Relaxed structures: Ru2IrSi3

In Ru2IrSi3, every Ru atom was replaced by Co, Mo or Pt. Each began in the structure of Ru2IrSi3, and the atoms and the lattice relaxed within its symmetry.

Ru2IrSi3 (P4/mmm), relaxed in LDA (VASP):
{"group": "P4/mmm", "cell": {"a": 2.941, "c": 8.694}, "sites": [["Ir", "1b", 0, 0, 0.5], ["Ru", "2g", 0, 0, 0.1667], ["Si", "1c", 0.5, 0.5, 0], ["Si", "2h", 0.5, 0.5, 0.3282]]}

Ru2IrSi3 (P4/mmm), relaxed in r2SCAN-L (VASP):
{"group": "P4/mmm", "cell": {"a": 2.97, "c": 8.767}, "sites": [["Ir", "1b", 0, 0, 0.5], ["Ru", "2g", 0, 0, 0.167], ["Si", "1c", 0.5, 0.5, 0], ["Si", "2h", 0.5, 0.5, 0.3284]]}

Ru2IrSi3 (P4/mmm), relaxed in HSE06 (our DFT code):
{"group": "P4/mmm", "cell": {"a": 2.944, "c": 8.678}, "sites": [["Ir", "1b", 0, 0, 0.5], ["Ru", "2g", 0, 0, 0.1674], ["Si", "1c", 0.5, 0.5, 0], ["Si", "2h", 0.5, 0.5, 0.3291]]}

Co2IrSi3 (P4/mmm), unstable to distortion according to a learned potential, relaxed in r2SCAN (our DFT code):
{"group": "P4/mmm", "cell": {"a": 2.861, "c": 8.268}, "sites": [["Co", "2g", 0, 0, 0.1634], ["Ir", "1b", 0, 0, 0.5], ["Si", "1c", 0.5, 0.5, 0], ["Si", "2h", 0.5, 0.5, 0.3068]]}

Co2IrSi3 (P4/mmm), unstable to distortion according to a learned potential, relaxed in PBEsol (our DFT code):
{"group": "P4/mmm", "cell": {"a": 2.85, "c": 8.349}, "sites": [["Co", "2g", 0, 0, 0.164], ["Ir", "1b", 0, 0, 0.5], ["Si", "1c", 0.5, 0.5, 0], ["Si", "2h", 0.5, 0.5, 0.3083]]}

Co2IrSi3 (P4/mmm), unstable to distortion according to a learned potential, relaxed in LDA (VASP):
{"group": "P4/mmm", "cell": {"a": 2.838, "c": 8.318}, "sites": [["Co", "2g", 0, 0, 0.1637], ["Ir", "1b", 0, 0, 0.5], ["Si", "1c", 0.5, 0.5, 0], ["Si", "2h", 0.5, 0.5, 0.3073]]}

Co2IrSi3 (P4/mmm), unstable to distortion according to a learned potential, relaxed in r2SCAN-L (VASP):
{"group": "P4/mmm", "cell": {"a": 2.888, "c": 8.247}, "sites": [["Co", "2g", 0, 0, 0.1623], ["Ir", "1b", 0, 0, 0.5], ["Si", "1c", 0.5, 0.5, 0], ["Si", "2h", 0.5, 0.5, 0.306]]}

Co2IrSi3 (P4/mmm), unstable to distortion according to a learned potential, relaxed in HSE06 (our DFT code):
{"group": "P4/mmm", "cell": {"a": 2.885, "c": 8.048}, "sites": [["Co", "2g", 0, 0, 0.1619], ["Ir", "1b", 0, 0, 0.5], ["Si", "1c", 0.5, 0.5, 0], ["Si", "2h", 0.5, 0.5, 0.305]]}

Mo2IrSi3 (P4/mmm), relaxed in LDA (VASP):
{"group": "P4/mmm", "cell": {"a": 2.982, "c": 8.967}, "sites": [["Ir", "1b", 0, 0, 0.5], ["Mo", "2g", 0, 0, 0.1669], ["Si", "1c", 0.5, 0.5, 0], ["Si", "2h", 0.5, 0.5, 0.3279]]}

Mo2IrSi3 (P4/mmm), relaxed in r2SCAN-L (VASP):
{"group": "P4/mmm", "cell": {"a": 3.018, "c": 9.039}, "sites": [["Ir", "1b", 0, 0, 0.5], ["Mo", "2g", 0, 0, 0.1669], ["Si", "1c", 0.5, 0.5, 0], ["Si", "2h", 0.5, 0.5, 0.3277]]}

Mo2IrSi3 (P4/mmm), relaxed in HSE06 (our DFT code):
{"group": "P4/mmm", "cell": {"a": 2.991, "c": 8.967}, "sites": [["Ir", "1b", 0, 0, 0.5], ["Mo", "2g", 0, 0, 0.1665], ["Si", "1c", 0.5, 0.5, 0], ["Si", "2h", 0.5, 0.5, 0.3274]]}

Pt2IrSi3 (P4/mmm), unstable to distortion according to a learned potential, relaxed in PBEsol (our DFT code):
{"group": "P4/mmm", "cell": {"a": 3.065, "c": 8.844}, "sites": [["Ir", "1b", 0, 0, 0.5], ["Pt", "2g", 0, 0, 0.1802], ["Si", "1c", 0.5, 0.5, 0], ["Si", "2h", 0.5, 0.5, 0.3398]]}

Pt2IrSi3 (P4/mmm), unstable to distortion according to a learned potential, relaxed in LDA (VASP):
{"group": "P4/mmm", "cell": {"a": 3.06, "c": 8.81}, "sites": [["Ir", "1b", 0, 0, 0.5], ["Pt", "2g", 0, 0, 0.18], ["Si", "1c", 0.5, 0.5, 0], ["Si", "2h", 0.5, 0.5, 0.3394]]}

Pt2IrSi3 (P4/mmm), unstable to distortion according to a learned potential, relaxed in r2SCAN-L (VASP):
{"group": "P4/mmm", "cell": {"a": 3.096, "c": 8.934}, "sites": [["Ir", "1b", 0, 0, 0.5], ["Pt", "2g", 0, 0, 0.1811], ["Si", "1c", 0.5, 0.5, 0], ["Si", "2h", 0.5, 0.5, 0.341]]}

Pt2IrSi3 (P4/mmm), unstable to distortion according to a learned potential, relaxed in HSE06 (our DFT code):
{"group": "P4/mmm", "cell": {"a": 3.063, "c": 8.877}, "sites": [["Ir", "1b", 0, 0, 0.5], ["Pt", "2g", 0, 0, 0.1827], ["Si", "1c", 0.5, 0.5, 0], ["Si", "2h", 0.5, 0.5, 0.3405]]}

Co2IrSi3 (P4/mmm), held on the lattice of Ru2IrSi3, spin-polarized, relaxed in r2SCAN (our DFT code):
{"group": "P4/mmm", "cell": {"a": 2.956, "c": 8.697}, "sites": [["Co", "2g", 0, 0, 0.161], ["Ir", "1b", 0, 0, 0.5], ["Si", "1c", 0.5, 0.5, 0], ["Si", "2h", 0.5, 0.5, 0.3181]]}

Co2IrSi3 (P4/mmm), held on the lattice of Ru2IrSi3, spin-polarized, relaxed in PBEsol (our DFT code):
{"group": "P4/mmm", "cell": {"a": 2.949, "c": 8.71}, "sites": [["Co", "2g", 0, 0, 0.1703], ["Ir", "1b", 0, 0, 0.5], ["Si", "1c", 0.5, 0.5, 0], ["Si", "2h", 0.5, 0.5, 0.3112]]}

Co2IrSi3 (P4/mmm), held on the lattice of Ru2IrSi3, spin-polarized, relaxed in LDA (VASP):
{"group": "P4/mmm", "cell": {"a": 2.941, "c": 8.694}, "sites": [["Co", "2g", 0, 0, 0.1713], ["Ir", "1b", 0, 0, 0.5], ["Si", "1c", 0.5, 0.5, 0], ["Si", "2h", 0.5, 0.5, 0.3104]]}

Co2IrSi3 (P4/mmm), held on the lattice of Ru2IrSi3, spin-polarized, relaxed in HSE06 (our DFT code):
{"group": "P4/mmm", "cell": {"a": 2.944, "c": 8.676}, "sites": [["Co", "2g", 0, 0, 0.1621], ["Ir", "1b", 0, 0, 0.5], ["Si", "1c", 0.5, 0.5, 0], ["Si", "2h", 0.5, 0.5, 0.3182]]}
